Computed properties of MgCdGe2P4 (R3m)

This crystal was derived from MgGeP2 (I-42d) by rearranging the Mg and Ge atoms into a pattern of space group Cm, then making a 1 + 1 superlattice of Mg and Cd (0001) planes.

Method
The geometry is from r2SCAN (VASP, 500 eV cutoff) under symmetry constraints. Single-point runs followed with MGGAC (VASP). Values from PBEsol (VASP) and the machine-learned potential PET-MAD-S 1.6 follow a separate relaxation.

Computing times, on virtual CPUs of a shared AMD EPYC server
Method | k-points | One run
r2SCAN (VASP) | 10×10×10 | 3 min on 8 CPUs
PBEsol (VASP) | 10×10×10 | 2.5 min on 4 CPUs
MGGAC (VASP) | 10×10×10 | 2.6 min on 8 CPUs
PET-MAD-S 1.6 | n/a | under 1 s on 1 CPU
One run is the wall time to compute the 8-atom cell from scratch, at fixed geometry with those k-points, plus any analysis of its bands, orbitals and charges, which differs between methods.

The formation energy's elemental references include orthorhombic P. MGGAC is a meta-GGA whose exchange comes from a model hole and depends on the kinetic energy density alone. The density of states is a broadened average over interpolated bands, and can be 20% or more from the value at the Fermi level itself.

Structure
The crystal is trigonal (R3m). Its primitive cell in fractional coordinates:
a, b, c = 3.994, 3.994, 13.401 Å; α, β, γ = 90°, 98.57°, 120°
Cd 0.9972 0.4986 0.4958
Mg 0.9932 0.9966 0.9898
Ge 0.506 0.753 0.259
Ge 0.5091 0.2546 0.7637
P 0.6192 0.8096 0.4287
P 0.6214 0.3107 0.9321
P 0.1259 0.063 0.1889
P 0.128 0.564 0.6919

Properties
Property | r2SCAN | PBEsol | PET-MAD-S 1.6 | MGGAC
Formation energy (eV/atom) | −0.120 | −0.047 | −0.140 | n/a
Volume per atom (Å³) | 22.80 | 22.58 | 22.89 | n/a
Bulk modulus (GPa) | n/a | n/a | 60 | n/a
Density of states within 0.4 eV of E_F (states/eV per atom) | 0.18 | 0.23 | n/a | 0.12

It has no band gap in r2SCAN.

Stability
At 0 K, PET-MAD-S 1.6 finds no imaginary vibration in a supercell of 32 atoms.